Relaxed structures: Mn2Zr2CGe2

Films of Mn2Zr2CGe2 with (100) faces were cut to different thicknesses. Each has the bulk's composition, and bare surfaces. Indices refer to the conventional cell of the ordered crystal (I4/mmm). The in-plane lattice was held at the bulk's, and all atoms relaxed.

The (100) surface of Mn2Zr2CGe2 (I4/mmm), 3.8 Å film, spin-polarized, relaxed in r2SCAN:
14
Lattice="14.0062 0 0 0 3.9472 0 0 0 14.9019" pbc="T T F"
Mn 0 0 6.026
Ge 1.94 1.974 6.28
Ge 12.067 1.974 6.28
C 7.003 1.974 6.521
Mn 7.003 0 6.847
Zr 4.792 1.974 6.841
Zr 9.214 1.974 6.841
Zr 2.211 0 8.061
Zr 11.795 0 8.061
Mn 0 1.974 8.055
C 0 0 8.381
Ge 5.064 0 8.622
Ge 8.943 0 8.622
Mn 7.003 1.974 8.876

The (100) surface of Mn2Zr2CGe2 (I4/mmm), 3.8 Å film, spin-polarized, relaxed in PBEsol:
14
Lattice="13.6321 0 0 0 3.8038 0 0 0 14.9019" pbc="T T F"
Ge 1.675 1.902 6.316
C 6.816 1.902 6.322
Ge 11.958 1.902 6.316
Mn 0 0 6.461
Mn 6.816 0 6.717
Zr 4.629 1.902 6.749
Zr 9.003 1.902 6.749
Zr 2.187 0 8.153
Zr 11.445 0 8.153
Mn 0 1.902 8.185
Mn 6.816 1.902 8.441
C 0 0 8.58
Ge 5.142 0 8.585
Ge 8.491 0 8.585

The (100) surface of Mn2Zr2CGe2 (I4/mmm), 5.7 Å film, spin-polarized, relaxed in r2SCAN:
21
Lattice="14.0062 0 0 0 3.9472 0 0 0 16.8038" pbc="T T F"
Mn 0 0 6.305
Mn 7.003 0 6.319
C 7.003 1.974 6.296
Ge 1.848 1.974 6.405
Ge 12.158 1.974 6.405
Zr 4.744 1.974 6.568
Zr 9.262 1.974 6.568
C 0 0 8.402
Zr 2.274 0 8.402
Ge 5.109 0 8.402
Ge 8.898 0 8.402
Zr 11.732 0 8.402
Mn 0 1.974 8.402
Mn 7.003 1.974 8.402
Zr 4.744 1.974 10.236
Zr 9.262 1.974 10.236
Ge 1.848 1.974 10.399
Ge 12.158 1.974 10.399
Mn 0 0 10.498
Mn 7.003 0 10.485
C 7.003 1.974 10.508

The (100) surface of Mn2Zr2CGe2 (I4/mmm), 5.7 Å film, spin-polarized, relaxed in PBEsol:
21
Lattice="13.6321 0 0 0 3.8038 0 0 0 16.8038" pbc="T T F"
C 6.816 1.902 6.286
Ge 1.67 1.902 6.416
Ge 11.962 1.902 6.416
Mn 0 0 6.534
Mn 6.816 0 6.617
Zr 4.594 1.902 6.61
Zr 9.038 1.902 6.61
C 0 0 8.402
Zr 2.321 0 8.402
Ge 5.077 0 8.402
Ge 8.555 0 8.402
Zr 11.311 0 8.402
Mn 0 1.902 8.402
Mn 6.816 1.902 8.402
Mn 6.816 0 10.187
Zr 4.594 1.902 10.194
Zr 9.038 1.902 10.194
Mn 0 0 10.27
Ge 1.67 1.902 10.388
Ge 11.962 1.902 10.388
C 6.816 1.902 10.518

The (100) surface of Mn2Zr2CGe2 (I4/mmm), 7.6 Å film, spin-polarized, relaxed in r2SCAN:
28
Lattice="14.0062 0 0 0 3.9472 0 0 0 18.7058" pbc="T T F"
Mn 0 0 6.144
Ge 1.903 1.974 6.288
C 7.003 1.974 6.301
Ge 12.103 1.974 6.288
Mn 7.003 0 6.438
Zr 4.762 1.974 6.614
Zr 9.244 1.974 6.614
Mn 0 1.974 8.093
C 0 0 8.25
Zr 2.297 0 8.33
Zr 11.709 0 8.33
Ge 5.127 0 8.42
Ge 8.879 0 8.42
Mn 7.003 1.974 8.453
Mn 0 0 10.253
Ge 1.876 1.974 10.286
Ge 12.13 1.974 10.286
Zr 4.706 1.974 10.375
Zr 9.3 1.974 10.375
C 7.003 1.974 10.455
Mn 7.003 0 10.613
Zr 2.241 0 12.092
Zr 11.765 0 12.092
Mn 0 1.974 12.268
C 0 0 12.405
Ge 5.1 0 12.418
Ge 8.906 0 12.418
Mn 7.003 1.974 12.562

The (100) surface of Mn2Zr2CGe2 (I4/mmm), 7.6 Å film, spin-polarized, relaxed in PBEsol:
28
Lattice="13.6321 0 0 0 3.8038 0 0 0 18.7058" pbc="T T F"
Ge 1.655 1.902 6.343
C 6.816 1.902 6.335
Ge 11.977 1.902 6.343
Mn 0 0 6.484
Mn 6.816 0 6.683
Zr 4.61 1.902 6.671
Zr 9.022 1.902 6.671
C 0 0 8.336
Zr 2.321 0 8.332
Zr 11.311 0 8.332
Mn 0 1.902 8.354
Ge 5.098 0 8.486
Ge 8.534 0 8.486
Mn 6.816 1.902 8.464
Mn 0 0 10.242
Ge 1.718 1.902 10.22
Ge 11.914 1.902 10.22
Mn 6.816 0 10.352
Zr 4.495 1.902 10.374
C 6.816 1.902 10.369
Zr 9.137 1.902 10.374
Zr 2.206 0 12.034
Zr 11.426 0 12.034
Mn 0 1.902 12.022
Mn 6.816 1.902 12.222
C 0 0 12.371
Ge 5.161 0 12.363
Ge 8.471 0 12.363

The (100) surface of Mn2Zr2CGe2 (I4/mmm), 9.5 Å film, spin-polarized, relaxed in r2SCAN:
35
Lattice="14.0062 0 0 0 3.9472 0 0 0 20.6077" pbc="T T F"
Mn 0 0 6.191
C 7.003 1.974 6.187
Ge 1.882 1.974 6.315
Ge 12.125 1.974 6.315
Mn 7.003 0 6.356
Zr 4.749 1.974 6.532
Zr 9.257 1.974 6.532
Mn 0 1.974 8.174
C 0 0 8.281
Ge 5.121 0 8.33
Ge 8.885 0 8.33
Mn 7.003 1.974 8.318
Zr 2.298 0 8.364
Zr 11.709 0 8.364
Mn 0 0 10.304
Mn 7.003 0 10.304
Ge 1.871 1.974 10.304
Zr 4.705 1.974 10.304
C 7.003 1.974 10.304
Zr 9.301 1.974 10.304
Ge 12.136 1.974 10.304
Zr 2.298 0 12.244
Zr 11.709 0 12.244
C 0 0 12.326
Ge 5.121 0 12.277
Ge 8.885 0 12.277
Mn 7.003 1.974 12.289
Mn 0 1.974 12.434
Zr 4.749 1.974 14.076
Zr 9.257 1.974 14.076
Mn 7.003 0 14.252
Ge 1.882 1.974 14.293
Ge 12.125 1.974 14.293
Mn 0 0 14.417
C 7.003 1.974 14.42

The (100) surface of Mn2Zr2CGe2 (I4/mmm), 9.5 Å film, spin-polarized, relaxed in PBEsol:
35
Lattice="13.6321 0 0 0 3.8038 0 0 0 20.6077" pbc="T T F"
C 6.816 1.902 6.274
Ge 1.645 1.902 6.406
Ge 11.987 1.902 6.406
Mn 0 0 6.547
Mn 6.816 0 6.609
Zr 4.602 1.902 6.633
Zr 9.03 1.902 6.633
C 0 0 8.371
Zr 2.323 0 8.387
Ge 5.103 0 8.423
Ge 8.529 0 8.423
Zr 11.309 0 8.387
Mn 0 1.902 8.425
Mn 6.816 1.902 8.394
Mn 0 0 10.304
Mn 6.816 0 10.304
Ge 1.711 1.902 10.304
Zr 4.499 1.902 10.304
C 6.816 1.902 10.304
Zr 9.133 1.902 10.304
Ge 11.922 1.902 10.304
C 0 0 12.237
Zr 2.323 0 12.221
Ge 5.103 0 12.185
Ge 8.529 0 12.185
Zr 11.309 0 12.221
Mn 0 1.902 12.183
Mn 6.816 1.902 12.213
Mn 6.816 0 13.999
Zr 4.602 1.902 13.975
Zr 9.03 1.902 13.975
Mn 0 0 14.061
Ge 1.645 1.902 14.201
Ge 11.987 1.902 14.201
C 6.816 1.902 14.334
